Relaxed structures: ScSb3Se4Te2

Biaxial strain was applied to ScSb3Se4Te2 in the (0001) plane. Positive strain is tensile. Indices refer to the conventional cell of the ordered crystal (R3m). The atoms and the rest of the lattice relaxed, so that the only stress is the imposed one.

ScSb3Se4Te2 (R3m), relaxed in PBE+D3(BJ) (VASP):
{"group": "R3m", "cell": {"a": 4.045, "c": 57.629}, "sites": [["Sb", "3a", 0, 0, 0.2], ["Sb", "3a", 0, 0, 0.3049], ["Sb", "3a", 0, 0, 0.8027], ["Sc", "3a", 0, 0, 0.6999], ["Se", "3a", 0, 0, 0.0055], ["Se", "3a", 0, 0, 0.1095], ["Se", "3a", 0, 0, 0.5018], ["Se", "3a", 0, 0, 0.6119], ["Te", "3a", 0, 0, 0.3945], ["Te", "3a", 0, 0, 0.8983]]}

ScSb3Se4Te2 (R3m), relaxed in LDA (CP2K):
{"group": "R3m", "cell": {"a": 4.028, "c": 57.128}, "sites": [["Sb", "3a", 0, 0, 0.2], ["Sb", "3a", 0, 0, 0.305], ["Sb", "3a", 0, 0, 0.8027], ["Sc", "3a", 0, 0, 0.6998], ["Se", "3a", 0, 0, 0.0059], ["Se", "3a", 0, 0, 0.1095], ["Se", "3a", 0, 0, 0.5019], ["Se", "3a", 0, 0, 0.6119], ["Te", "3a", 0, 0, 0.3942], ["Te", "3a", 0, 0, 0.8983]]}

ScSb3Se4Te2 (R3m), -1% biaxial strain in the (0001) plane, relaxed in PBE+D3(BJ) (VASP):
{"group": "Cm", "cell": {"a": 6.939, "b": 4.006, "c": 19.514, "beta": 96.8}, "sites": [["Sb", "2a", 0.195, 0.5, 0.0849], ["Sb", "2a", 0.1974, 0, 0.592], ["Sb", "2a", 0.3001, 0.5, 0.4002], ["Sc", "2a", 0.3001, 0, 0.9002], ["Se", "2a", 0.3881, 0, 0.1643], ["Se", "2a", 0.3906, 0.5, 0.6718], ["Se", "2a", 0.4944, 0.5, 0.9833], ["Se", "2a", 0.4983, 0, 0.4948], ["Te", "2a", 0.1018, 0, 0.3053], ["Te", "2a", 0.1053, 0.5, 0.8159]]}

ScSb3Se4Te2 (R3m), -1% biaxial strain in the (0001) plane, relaxed in LDA (CP2K):
{"group": "R3m", "cell": {"a": 3.987, "c": 57.669}, "sites": [["Sb", "3a", 0, 0, 0.1999], ["Sb", "3a", 0, 0, 0.3051], ["Sb", "3a", 0, 0, 0.8026], ["Sc", "3a", 0, 0, 0.6999], ["Se", "3a", 0, 0, 0.0059], ["Se", "3a", 0, 0, 0.1094], ["Se", "3a", 0, 0, 0.5017], ["Se", "3a", 0, 0, 0.612], ["Te", "3a", 0, 0, 0.3943], ["Te", "3a", 0, 0, 0.8982]]}

ScSb3Se4Te2 (R3m), -0.5% biaxial strain in the (0001) plane, relaxed in PBE+D3(BJ) (VASP):
{"group": "Cm", "cell": {"a": 6.974, "b": 4.026, "c": 19.43, "beta": 96.87}, "sites": [["Sb", "2a", 0.195, 0.5, 0.085], ["Sb", "2a", 0.1973, 0, 0.5919], ["Sb", "2a", 0.3, 0.5, 0.4001], ["Sc", "2a", 0.3001, 0, 0.9003], ["Se", "2a", 0.3881, 0, 0.1643], ["Se", "2a", 0.3905, 0.5, 0.6716], ["Se", "2a", 0.4945, 0.5, 0.9834], ["Se", "2a", 0.4982, 0, 0.4947], ["Te", "2a", 0.1018, 0, 0.3053], ["Te", "2a", 0.1054, 0.5, 0.8162]]}

ScSb3Se4Te2 (R3m), -0.5% biaxial strain in the (0001) plane, relaxed in LDA (CP2K):
{"group": "R3m", "cell": {"a": 4.007, "c": 57.403}, "sites": [["Sb", "3a", 0, 0, 0.2], ["Sb", "3a", 0, 0, 0.305], ["Sb", "3a", 0, 0, 0.8027], ["Sc", "3a", 0, 0, 0.6998], ["Se", "3a", 0, 0, 0.0059], ["Se", "3a", 0, 0, 0.1094], ["Se", "3a", 0, 0, 0.5018], ["Se", "3a", 0, 0, 0.6119], ["Te", "3a", 0, 0, 0.3943], ["Te", "3a", 0, 0, 0.8983]]}

ScSb3Se4Te2 (R3m), +0.5% biaxial strain in the (0001) plane, relaxed in PBE+D3(BJ) (VASP):
{"group": "R3m", "cell": {"a": 4.067, "c": 57.344}, "sites": [["Sb", "3a", 0, 0, 0.1972], ["Sb", "3a", 0, 0, 0.6952], ["Sb", "3a", 0, 0, 0.8], ["Sc", "3a", 0, 0, 0.3002], ["Se", "3a", 0, 0, 0.3881], ["Se", "3a", 0, 0, 0.4982], ["Se", "3a", 0, 0, 0.8904], ["Se", "3a", 0, 0, 0.9945], ["Te", "3a", 0, 0, 0.1017], ["Te", "3a", 0, 0, 0.6055]]}

ScSb3Se4Te2 (R3m), +0.5% biaxial strain in the (0001) plane, relaxed in LDA (CP2K):
{"group": "R3m", "cell": {"a": 4.048, "c": 56.865}, "sites": [["Sb", "3a", 0, 0, 0.1973], ["Sb", "3a", 0, 0, 0.6951], ["Sb", "3a", 0, 0, 0.8], ["Sc", "3a", 0, 0, 0.3002], ["Se", "3a", 0, 0, 0.3882], ["Se", "3a", 0, 0, 0.4981], ["Se", "3a", 0, 0, 0.8905], ["Se", "3a", 0, 0, 0.9941], ["Te", "3a", 0, 0, 0.1016], ["Te", "3a", 0, 0, 0.6059]]}

ScSb3Se4Te2 (R3m), +1% biaxial strain in the (0001) plane, relaxed in PBE+D3(BJ) (VASP):
{"group": "R3m", "cell": {"a": 4.087, "c": 57.074}, "sites": [["Sb", "3a", 0, 0, 0.1972], ["Sb", "3a", 0, 0, 0.6952], ["Sb", "3a", 0, 0, 0.8], ["Sc", "3a", 0, 0, 0.3002], ["Se", "3a", 0, 0, 0.3881], ["Se", "3a", 0, 0, 0.4981], ["Se", "3a", 0, 0, 0.8903], ["Se", "3a", 0, 0, 0.9945], ["Te", "3a", 0, 0, 0.1017], ["Te", "3a", 0, 0, 0.6056]]}

ScSb3Se4Te2 (R3m), +1% biaxial strain in the (0001) plane, relaxed in LDA (CP2K):
{"group": "R3m", "cell": {"a": 4.068, "c": 56.594}, "sites": [["Sb", "3a", 0, 0, 0.1972], ["Sb", "3a", 0, 0, 0.6952], ["Sb", "3a", 0, 0, 0.7999], ["Sc", "3a", 0, 0, 0.3002], ["Se", "3a", 0, 0, 0.3882], ["Se", "3a", 0, 0, 0.498], ["Se", "3a", 0, 0, 0.8904], ["Se", "3a", 0, 0, 0.9941], ["Te", "3a", 0, 0, 0.1015], ["Te", "3a", 0, 0, 0.606]]}

ScSb3Se4Te2 (R3m), +1% biaxial strain in the (0001) plane, other dimensions held, relaxed in PBE+D3(BJ) (VASP):
{"group": "Cm", "cell": {"a": 7.08, "b": 4.087, "c": 19.35, "beta": 97.02}, "sites": [["Sb", "2a", 0.195, 0.5, 0.085], ["Sb", "2a", 0.1972, 0, 0.5912], ["Sb", "2a", 0.3001, 0.5, 0.4004], ["Sc", "2a", 0.3002, 0, 0.9008], ["Se", "2a", 0.3878, 0, 0.1632], ["Se", "2a", 0.3901, 0.5, 0.6699], ["Se", "2a", 0.4945, 0.5, 0.9836], ["Se", "2a", 0.4982, 0, 0.4944], ["Te", "2a", 0.102, 0, 0.3063], ["Te", "2a", 0.1058, 0.5, 0.8178]]}

ScSb3Se4Te2 (R3m), +1% biaxial strain in the (0001) plane, other dimensions held, relaxed in LDA (CP2K):
{"group": "R3m", "cell": {"a": 4.068, "c": 57.14}, "sites": [["Sb", "3a", 0, 0, 0.197], ["Sb", "3a", 0, 0, 0.695], ["Sb", "3a", 0, 0, 0.8001], ["Sc", "3a", 0, 0, 0.3004], ["Se", "3a", 0, 0, 0.3878], ["Se", "3a", 0, 0, 0.498], ["Se", "3a", 0, 0, 0.89], ["Se", "3a", 0, 0, 0.9942], ["Te", "3a", 0, 0, 0.102], ["Te", "3a", 0, 0, 0.6063]]}
